Relaxed structures: MgCd4Zn3O8

One point defect at a time was put into MgCd4Zn3O8: O interstitial; Cd interstitial. The perfect cell has 48 atoms. Its lattice was held, and the atoms relaxed.

A neutral O interstitial in MgCd4Zn3O8 (P3m1), 48-atom cell, relaxed in r2SCAN:
49
Lattice="0 -5.8785 0 -5.0909 2.9392 0 0 0 -22.3713" pbc="T T T"
Zn -4.82 -0.839 -21.988
Zn -3.489 -3.815 -21.929
Zn -1.641 -1.137 -21.932
O -5.072 -0.983 -20.074
O -1.689 -1.018 -19.978
O -3.411 1.965 -19.976
Zn -1.689 0.97 -19.531
Zn -3.398 -1.964 -19.448
Zn -5.086 0.957 -19.448
O -1.686 0.973 -17.575
O -3.401 -1.965 -17.518
O -5.088 0.956 -17.518
Mg -0.007 -3.936 -16.999
Mg -1.694 -0.983 -17.029
Mg -3.384 1.943 -17.029
O -0.008 -3.936 -15.065
O -1.699 -0.988 -15.088
O -3.392 1.943 -15.088
Cd -3.392 -1.975 -14.196
Cd -0.002 -1.969 -14.196
Cd -1.704 0.964 -14.181
O -3.428 -1.987 -12.018
O -0.027 -2.001 -12.018
O -1.715 0.952 -12.013
Cd -0.027 -3.951 -11.102
Cd -1.723 -1.011 -11.138
Cd -3.419 1.927 -11.139
O -0.051 -3.965 -8.901
O -1.739 -1.008 -8.942
O -3.424 1.911 -8.943
Zn -3.42 -2.01 -8.418
Zn -0.042 -1.983 -8.418
Zn -1.752 0.931 -8.344
O -3.405 -2.028 -6.493
O -0.049 -1.96 -6.492
O -1.77 0.921 -6.391
Cd -0.007 -3.94 -5.687
Cd -1.749 -1.069 -5.536
Cd -3.482 1.934 -5.534
O -4.952 -0.929 -3.513
O -1.705 -1.115 -3.358
O -3.489 1.976 -3.356
Cd -1.662 -4.909 -2.933
Cd -3.439 -1.978 -2.379
Cd -0.014 -2.034 -2.38
O -1.044 -4.53 -0.848
O -3.293 -1.989 -0.186
O -5.053 1.06 -0.187
O -2.104 0.73 -0.02

A neutral O interstitial in MgCd4Zn3O8 (P3m1), 48-atom cell, relaxed in PBEsol:
49
Lattice="0 -5.8646 0 -5.0789 2.9323 0 0 0 -22.3245" pbc="T T T"
O -2.093 0.733 -22.243
Zn -4.817 -0.841 -21.964
Zn -3.512 -3.809 -21.876
Zn -1.656 -1.159 -21.877
O -5.068 -0.986 -20.045
O -1.701 -1.036 -19.923
O -3.428 1.955 -19.922
Zn -1.695 0.961 -19.514
Zn -3.413 -1.965 -19.404
Zn -0.01 -1.996 -19.404
O -1.691 0.964 -17.552
O -3.408 -1.967 -17.474
O -0.009 -1.99 -17.474
Mg -0.022 -3.937 -16.96
Mg -1.702 -0.986 -17.006
Mg -3.385 1.929 -17.007
O -1.703 -0.989 -15.052
O -3.387 1.929 -15.052
O -0.02 -3.936 -15.015
Cd -3.388 -1.98 -14.166
Cd -0.01 -1.967 -14.166
Cd -1.712 0.951 -14.135
O -3.406 -1.979 -12.001
O -0.017 -1.985 -12.001
O -1.707 0.953 -11.982
Cd -0.014 -3.934 -11.093
Cd -1.71 -1.007 -11.108
Cd -3.406 1.93 -11.108
O -0.028 -3.944 -8.904
O -1.714 -0.996 -8.925
O -3.397 1.919 -8.925
Zn -3.398 -1.99 -8.404
Zn -0.02 -1.975 -8.404
Zn -1.72 0.944 -8.339
O -3.385 -2.002 -6.479
O -0.024 -1.958 -6.479
O -1.73 0.938 -6.391
Cd -5.064 -0.987 -5.638
Cd -1.718 -1.047 -5.543
Cd -3.442 1.94 -5.542
O -4.947 -0.924 -3.475
O -1.703 -1.1 -3.374
O -3.478 1.974 -3.373
Cd -1.663 -4.893 -2.909
Cd -3.414 -1.978 -2.39
Cd -0.015 -2.002 -2.39
O -1.085 -4.547 -0.818
O -3.299 -1.997 -0.205
O -5.059 1.052 -0.206

A neutral Cd interstitial in MgCd4Zn3O8 (P3m1), 48-atom cell, relaxed in r2SCAN:
49
Lattice="0 -5.8785 0 -5.0909 2.9392 0 0 0 -22.3713" pbc="T T T"
Zn -0.079 -3.921 -21.926
Zn -1.749 -1.067 -21.925
Zn -3.476 1.907 -21.928
O -0.046 -3.958 -19.97
O -1.746 -1.043 -19.967
O -3.447 1.913 -19.971
Zn -3.448 -2.004 -19.461
Zn -0.05 -2.008 -19.452
Zn -1.741 0.925 -19.481
O -3.428 -2.005 -17.512
O -0.035 -2.011 -17.508
O -1.725 0.927 -17.529
Mg -0.035 -3.97 -17.015
Mg -1.728 -1.026 -17.017
Mg -3.422 1.908 -17.048
O -0.015 -3.97 -15.06
O -1.701 -1.024 -15.062
O -3.402 1.902 -15.108
Cd -3.403 -2.029 -14.227
Cd -5.087 0.938 -14.208
Cd -1.727 0.941 -14.197
O -1.642 -4.927 -12.009
O -3.269 -2.094 -12.037
O -4.926 0.939 -12.014
Cd -4.968 -1.059 -11.253
Cd -1.59 -1.041 -11.247
Cd -3.292 1.9 -11
O -4.833 -1.088 -9.026
O -1.457 -0.998 -9.021
O -3.169 -3.97 -8.789
Zn -5.059 0.784 -8.461
Zn -1.36 -4.992 -8.381
Zn -3.123 -1.866 -8.384
O -0.002 -2.272 -6.514
O -1.382 -4.859 -6.412
O -2.938 -1.875 -6.422
Cd -3.374 1.853 -6.448
Cd -1.237 -0.835 -5.36
Cd -4.653 -1.14 -5.34
O -4.333 -3.289 -4.205
Cd -2.171 -3.226 -4.207
O -0.339 -3.767 -3.174
O -1.948 -1.171 -3.169
Cd -4.983 1.192 -2.401
Cd -3.828 -2.007 -2.224
Cd -2.133 0.822 -2.15
O -3.48 -1.995 -0.076
O -0.073 -1.996 -0.132
O -1.738 0.906 -0.005

A neutral Cd interstitial in MgCd4Zn3O8 (P3m1), 48-atom cell, relaxed in PBEsol:
49
Lattice="0 -5.8646 0 -5.0789 2.9323 0 0 0 -22.3245" pbc="T T T"
Zn -0.074 -3.908 -21.895
Zn -1.74 -1.056 -21.895
Zn -3.462 1.907 -21.895
O -0.041 -3.946 -19.939
O -1.736 -1.037 -19.937
O -3.433 1.911 -19.937
Zn -3.433 -1.996 -19.427
Zn -0.045 -2.001 -19.417
Zn -1.731 0.925 -19.445
O -3.413 -1.998 -17.479
O -0.029 -2.006 -17.474
O -1.714 0.926 -17.496
Mg -0.029 -3.96 -16.978
Mg -1.717 -1.023 -16.98
Mg -3.407 1.904 -17.013
O -3.383 1.896 -15.065
O -0.007 -3.961 -15.016
O -1.687 -1.021 -15.018
Cd -3.386 -2.025 -14.189
Cd -5.065 0.935 -14.167
Cd -1.713 0.938 -14.152
O -3.269 -2.091 -12.01
O -4.923 0.934 -11.984
O -1.644 0.946 -11.975
Cd -4.961 -1.058 -11.222
Cd -1.595 -1.044 -11.216
Cd -3.293 1.894 -10.975
O -4.826 -1.093 -9.006
O -1.466 -1.013 -9.002
O -3.173 -3.973 -8.772
Zn -1.366 -4.992 -8.381
Zn -3.126 -1.884 -8.358
Zn -5.041 0.781 -8.447
O -0.014 -2.269 -6.496
O -1.378 -4.864 -6.418
O -2.948 -1.888 -6.391
Cd -3.363 1.823 -6.415
Cd -4.663 -1.144 -5.326
Cd -1.242 -0.832 -5.349
O -4.334 -3.292 -4.161
Cd -2.173 -3.192 -4.197
O -0.333 -3.739 -3.172
O -1.949 -1.143 -3.161
Cd -4.981 1.204 -2.392
Cd -3.821 -1.986 -2.219
Cd -2.118 0.839 -2.16
O -3.465 -1.988 -0.082
O -0.065 -1.987 -0.147
O -1.733 0.912 -0.021
